Relaxed structures: TiTaCoAl5

In TiTaCoAl5, every Ta atom was replaced by Nb, Mo or W. Each began in the structure of TiTaCoAl5, and the atoms and the lattice relaxed within its symmetry.

TiTaCoAl5 (P4/mmm), relaxed in RPBE (Quantum ESPRESSO):
{"group": "P4/mmm", "cell": {"a": 3.82, "c": 8.475}, "sites": [["Al", "1c", 0.5, 0.5, 0], ["Al", "4i", 0, 0.5, 0.2612], ["Co", "1b", 0, 0, 0.5], ["Ta", "1a", 0, 0, 0], ["Ti", "1d", 0.5, 0.5, 0.5]]}

TiTaCoAl5 (P4/mmm), relaxed in r2SCAN (VASP):
{"group": "P4/mmm", "cell": {"a": 3.772, "c": 8.38}, "sites": [["Al", "1c", 0.5, 0.5, 0], ["Al", "4i", 0, 0.5, 0.2611], ["Co", "1b", 0, 0, 0.5], ["Ta", "1a", 0, 0, 0], ["Ti", "1d", 0.5, 0.5, 0.5]]}

TiTaCoAl5 (P4/mmm), relaxed in LDA (SIESTA):
{"group": "P4/mmm", "cell": {"a": 3.732, "c": 8.274}, "sites": [["Al", "1c", 0.5, 0.5, 0], ["Al", "4i", 0, 0.5, 0.2624], ["Co", "1b", 0, 0, 0.5], ["Ta", "1a", 0, 0, 0], ["Ti", "1d", 0.5, 0.5, 0.5]]}

TiNbCoAl5 (P4/mmm), relaxed in RPBE (Quantum ESPRESSO):
{"group": "P4/mmm", "cell": {"a": 3.813, "c": 8.52}, "sites": [["Al", "1c", 0.5, 0.5, 0], ["Al", "4i", 0, 0.5, 0.2613], ["Co", "1b", 0, 0, 0.5], ["Nb", "1a", 0, 0, 0], ["Ti", "1d", 0.5, 0.5, 0.5]]}

TiMoCoAl5 (P4/mmm), relaxed in RPBE (Quantum ESPRESSO):
{"group": "P4/mmm", "cell": {"a": 3.766, "c": 8.429}, "sites": [["Al", "1c", 0.5, 0.5, 0], ["Al", "4i", 0, 0.5, 0.2576], ["Co", "1b", 0, 0, 0.5], ["Mo", "1a", 0, 0, 0], ["Ti", "1d", 0.5, 0.5, 0.5]]}

TiWCoAl5 (P4/mmm), relaxed in RPBE (Quantum ESPRESSO):
{"group": "P4/mmm", "cell": {"a": 3.775, "c": 8.396}, "sites": [["Al", "1c", 0.5, 0.5, 0], ["Al", "4i", 0, 0.5, 0.2571], ["Co", "1b", 0, 0, 0.5], ["Ti", "1d", 0.5, 0.5, 0.5], ["W", "1a", 0, 0, 0]]}

TiWCoAl5 (P4/mmm), relaxed in r2SCAN (VASP):
{"group": "P4/mmm", "cell": {"a": 3.727, "c": 8.299}, "sites": [["Al", "1c", 0.5, 0.5, 0], ["Al", "4i", 0, 0.5, 0.2569], ["Co", "1b", 0, 0, 0.5], ["Ti", "1d", 0.5, 0.5, 0.5], ["W", "1a", 0, 0, 0]]}

TiWCoAl5 (P4/mmm), relaxed in LDA (SIESTA):
{"group": "P4/mmm", "cell": {"a": 3.692, "c": 8.209}, "sites": [["Al", "1c", 0.5, 0.5, 0], ["Al", "4i", 0, 0.5, 0.259], ["Co", "1b", 0, 0, 0.5], ["Ti", "1d", 0.5, 0.5, 0.5], ["W", "1a", 0, 0, 0]]}
